Relaxed structures: SrAgIn

In SrAgIn, every In atom was replaced by Al, Zn, Sn or Pb. Each began in the structure of SrAgIn, and the atoms and the lattice relaxed within its symmetry.

SrAgIn (P-62m), relaxed in PBEsol (our DFT code):
{"group": "P-62m", "cell": {"a": 7.84, "c": 4.42}, "sites": [["Ag", "1a", 0, 0, 0], ["Ag", "2d", "1/3", "2/3", 0.5], ["In", "3g", 0, 0.2424, 0.5], ["Sr", "3f", 0, 0.5869, 0]]}

SrAgIn (P-62m), relaxed in vdW-DF2 (VASP):
{"group": "P-62m", "cell": {"a": 8.338, "c": 4.584}, "sites": [["Ag", "1a", 0, 0, 0], ["Ag", "2d", "1/3", "2/3", 0.5], ["In", "3g", 0, 0.2466, 0.5], ["Sr", "3f", 0, 0.5928, 0]]}

SrAgIn (P-62m), relaxed in r2SCAN+SOC (our DFT code):
{"group": "P-62m", "cell": {"a": 7.952, "c": 4.459}, "sites": [["Ag", "1a", 0, 0, 0], ["Ag", "2d", "1/3", "2/3", 0.5], ["In", "3g", 0, 0.2408, 0.5], ["Sr", "3f", 0, 0.5878, 0]]}

SrAgIn (P-62m), relaxed in HSE06 (our DFT code):
{"group": "P-62m", "cell": {"a": 8.006, "c": 4.507}, "sites": [["Ag", "1a", 0, 0, 0], ["Ag", "2d", "1/3", "2/3", 0.5], ["In", "3g", 0, 0.2405, 0.5], ["Sr", "3f", 0, 0.5883, 0]]}

SrAgIn (P-62m), relaxed in HSE12s (our DFT code):
{"group": "P-62m", "cell": {"a": 8.023, "c": 4.519}, "sites": [["Ag", "1a", 0, 0, 0], ["Ag", "2d", "1/3", "2/3", 0.5], ["In", "3g", 0, 0.24, 0.5], ["Sr", "3f", 0, 0.5884, 0]]}

SrAgAl (P-62m), relaxed in PBEsol (our DFT code):
{"group": "P-62m", "cell": {"a": 7.481, "c": 4.443}, "sites": [["Ag", "1a", 0, 0, 0], ["Ag", "2d", "1/3", "2/3", 0.5], ["Al", "3g", 0, 0.2222, 0.5], ["Sr", "3f", 0, 0.5803, 0]]}

SrAgAl (P-62m), relaxed in vdW-DF2 (VASP):
{"group": "P-62m", "cell": {"a": 7.896, "c": 4.566}, "sites": [["Ag", "1a", 0, 0, 0], ["Ag", "2d", "1/3", "2/3", 0.5], ["Al", "3g", 0, 0.2152, 0.5], ["Sr", "3f", 0, 0.5839, 0]]}

SrAgAl (P-62m), relaxed in r2SCAN+SOC (our DFT code):
{"group": "P-62m", "cell": {"a": 7.609, "c": 4.465}, "sites": [["Ag", "1a", 0, 0, 0], ["Ag", "2d", "1/3", "2/3", 0.5], ["Al", "3g", 0, 0.2173, 0.5], ["Sr", "3f", 0, 0.5815, 0]]}

SrAgAl (P-62m), relaxed in HSE06 (our DFT code):
{"group": "P-62m", "cell": {"a": 7.651, "c": 4.501}, "sites": [["Ag", "1a", 0, 0, 0], ["Ag", "2d", "1/3", "2/3", 0.5], ["Al", "3g", 0, 0.2173, 0.5], ["Sr", "3f", 0, 0.5827, 0]]}

SrAgAl (P-62m), relaxed in HSE12s (our DFT code):
{"group": "P-62m", "cell": {"a": 7.668, "c": 4.514}, "sites": [["Ag", "1a", 0, 0, 0], ["Ag", "2d", "1/3", "2/3", 0.5], ["Al", "3g", 0, 0.2167, 0.5], ["Sr", "3f", 0, 0.5833, 0]]}

SrAgZn (P-62m), relaxed in PBEsol (our DFT code):
{"group": "P-62m", "cell": {"a": 7.459, "c": 4.423}, "sites": [["Ag", "1a", 0, 0, 0], ["Ag", "2d", "1/3", "2/3", 0.5], ["Sr", "3f", 0, 0.5844, 0], ["Zn", "3g", 0, 0.2239, 0.5]]}

SrAgZn (P-62m), relaxed in vdW-DF2 (VASP) (doubtful: it relaxed to a cell whose proportions differ from the given one's by over 8%):
{"group": "P-62m", "cell": {"a": 8.276, "c": 4.286}, "sites": [["Ag", "1a", 0, 0, 0], ["Ag", "2d", "1/3", "2/3", 0.5], ["Sr", "3f", 0, 0.6051, 0], ["Zn", "3g", 0, 0.2633, 0.5]]}

SrAgZn (P-62m), relaxed in r2SCAN+SOC (our DFT code):
{"group": "P-62m", "cell": {"a": 7.585, "c": 4.453}, "sites": [["Ag", "1a", 0, 0, 0], ["Ag", "2d", "1/3", "2/3", 0.5], ["Sr", "3f", 0, 0.5858, 0], ["Zn", "3g", 0, 0.2212, 0.5]]}

SrAgZn (P-62m), relaxed in HSE06 (our DFT code):
{"group": "P-62m", "cell": {"a": 7.69, "c": 4.533}, "sites": [["Ag", "1a", 0, 0, 0], ["Ag", "2d", "1/3", "2/3", 0.5], ["Sr", "3f", 0, 0.5868, 0], ["Zn", "3g", 0, 0.2237, 0.5]]}

SrAgZn (P-62m), relaxed in HSE12s (our DFT code):
{"group": "P-62m", "cell": {"a": 7.718, "c": 4.554}, "sites": [["Ag", "1a", 0, 0, 0], ["Ag", "2d", "1/3", "2/3", 0.5], ["Sr", "3f", 0, 0.5868, 0], ["Zn", "3g", 0, 0.2238, 0.5]]}

SrAgSn (P-62m), relaxed in PBEsol (our DFT code):
{"group": "P-62m", "cell": {"a": 7.904, "c": 4.296}, "sites": [["Ag", "1a", 0, 0, 0], ["Ag", "2d", "1/3", "2/3", 0.5], ["Sn", "3g", 0, 0.248, 0.5], ["Sr", "3f", 0, 0.5909, 0]]}

SrAgSn (P-62m), relaxed in vdW-DF2 (VASP):
{"group": "P-62m", "cell": {"a": 8.556, "c": 4.308}, "sites": [["Ag", "1a", 0, 0, 0], ["Ag", "2d", "1/3", "2/3", 0.5], ["Sn", "3g", 0, 0.2635, 0.5], ["Sr", "3f", 0, 0.6067, 0]]}

SrAgSn (P-62m), relaxed in r2SCAN+SOC (our DFT code):
{"group": "P-62m", "cell": {"a": 8.019, "c": 4.338}, "sites": [["Ag", "1a", 0, 0, 0], ["Ag", "2d", "1/3", "2/3", 0.5], ["Sn", "3g", 0, 0.2484, 0.5], ["Sr", "3f", 0, 0.5935, 0]]}

SrAgSn (P-62m), relaxed in HSE06 (our DFT code):
{"group": "P-62m", "cell": {"a": 8.061, "c": 4.348}, "sites": [["Ag", "1a", 0, 0, 0], ["Ag", "2d", "1/3", "2/3", 0.5], ["Sn", "3g", 0, 0.247, 0.5], ["Sr", "3f", 0, 0.5938, 0]]}

SrAgSn (P-62m), relaxed in HSE12s (our DFT code):
{"group": "P-62m", "cell": {"a": 8.074, "c": 4.359}, "sites": [["Ag", "1a", 0, 0, 0], ["Ag", "2d", "1/3", "2/3", 0.5], ["Sn", "3g", 0, 0.2465, 0.5], ["Sr", "3f", 0, 0.5941, 0]]}

SrAgPb (P-62m), relaxed in PBEsol (our DFT code):
{"group": "P-62m", "cell": {"a": 8.239, "c": 4.171}, "sites": [["Ag", "1a", 0, 0, 0], ["Ag", "2d", "1/3", "2/3", 0.5], ["Pb", "3g", 0, 0.2598, 0.5], ["Sr", "3f", 0, 0.6004, 0]]}

SrAgPb (P-62m), relaxed in vdW-DF2 (VASP):
{"group": "P-62m", "cell": {"a": 8.74, "c": 4.356}, "sites": [["Ag", "1a", 0, 0, 0], ["Ag", "2d", "1/3", "2/3", 0.5], ["Pb", "3g", 0, 0.2642, 0.5], ["Sr", "3f", 0, 0.6069, 0]]}

SrAgPb (P-62m), relaxed in r2SCAN+SOC (our DFT code):
{"group": "P-62m", "cell": {"a": 8.347, "c": 4.206}, "sites": [["Ag", "1a", 0, 0, 0], ["Ag", "2d", "1/3", "2/3", 0.5], ["Pb", "3g", 0, 0.2661, 0.5], ["Sr", "3f", 0, 0.6074, 0]]}

SrAgPb (P-62m), relaxed in HSE06 (our DFT code):
{"group": "P-62m", "cell": {"a": 8.423, "c": 4.212}, "sites": [["Ag", "1a", 0, 0, 0], ["Ag", "2d", "1/3", "2/3", 0.5], ["Pb", "3g", 0, 0.2623, 0.5], ["Sr", "3f", 0, 0.6059, 0]]}

SrAgPb (P-62m), relaxed in HSE12s (our DFT code):
{"group": "P-62m", "cell": {"a": 8.442, "c": 4.215}, "sites": [["Ag", "1a", 0, 0, 0], ["Ag", "2d", "1/3", "2/3", 0.5], ["Pb", "3g", 0, 0.2629, 0.5], ["Sr", "3f", 0, 0.6068, 0]]}

SrAgAl (P-62m), held on the lattice of SrAgIn, relaxed in r2SCAN (our DFT code):
{"group": "P-62m", "cell": {"a": 7.955, "c": 4.462}, "sites": [["Ag", "1a", 0, 0, 0], ["Ag", "2d", "1/3", "2/3", 0.5], ["Al", "3g", 0, 0.2095, 0.5], ["Sr", "3f", 0, 0.5855, 0]]}

SrAgAl (P-62m), held on the lattice of SrAgIn, relaxed in PBEsol (our DFT code):
{"group": "P-62m", "cell": {"a": 7.84, "c": 4.42}, "sites": [["Ag", "1a", 0, 0, 0], ["Ag", "2d", "1/3", "2/3", 0.5], ["Al", "3g", 0, 0.2155, 0.5], ["Sr", "3f", 0, 0.584, 0]]}

SrAgAl (P-62m), held on the lattice of SrAgIn, relaxed in vdW-DF2 (VASP):
{"group": "P-62m", "cell": {"a": 8.338, "c": 4.585}, "sites": [["Ag", "1a", 0, 0, 0], ["Ag", "2d", "1/3", "2/3", 0.5], ["Al", "3g", 0, 0.2076, 0.5], ["Sr", "3f", 0, 0.5895, 0]]}

SrAgAl (P-62m), held on the lattice of SrAgIn, relaxed in r2SCAN+SOC (our DFT code):
{"group": "P-62m", "cell": {"a": 7.952, "c": 4.459}, "sites": [["Ag", "1a", 0, 0, 0], ["Ag", "2d", "1/3", "2/3", 0.5], ["Al", "3g", 0, 0.2096, 0.5], ["Sr", "3f", 0, 0.5854, 0]]}

SrAgAl (P-62m), held on the lattice of SrAgIn, relaxed in HSE06 (our DFT code):
{"group": "P-62m", "cell": {"a": 8.007, "c": 4.507}, "sites": [["Ag", "1a", 0, 0, 0], ["Ag", "2d", "1/3", "2/3", 0.5], ["Al", "3g", 0, 0.2094, 0.5], ["Sr", "3f", 0, 0.5874, 0]]}

SrAgAl (P-62m), held on the lattice of SrAgIn, relaxed in HSE12s (our DFT code):
{"group": "P-62m", "cell": {"a": 8.023, "c": 4.519}, "sites": [["Ag", "1a", 0, 0, 0], ["Ag", "2d", "1/3", "2/3", 0.5], ["Al", "3g", 0, 0.2088, 0.5], ["Sr", "3f", 0, 0.5882, 0]]}
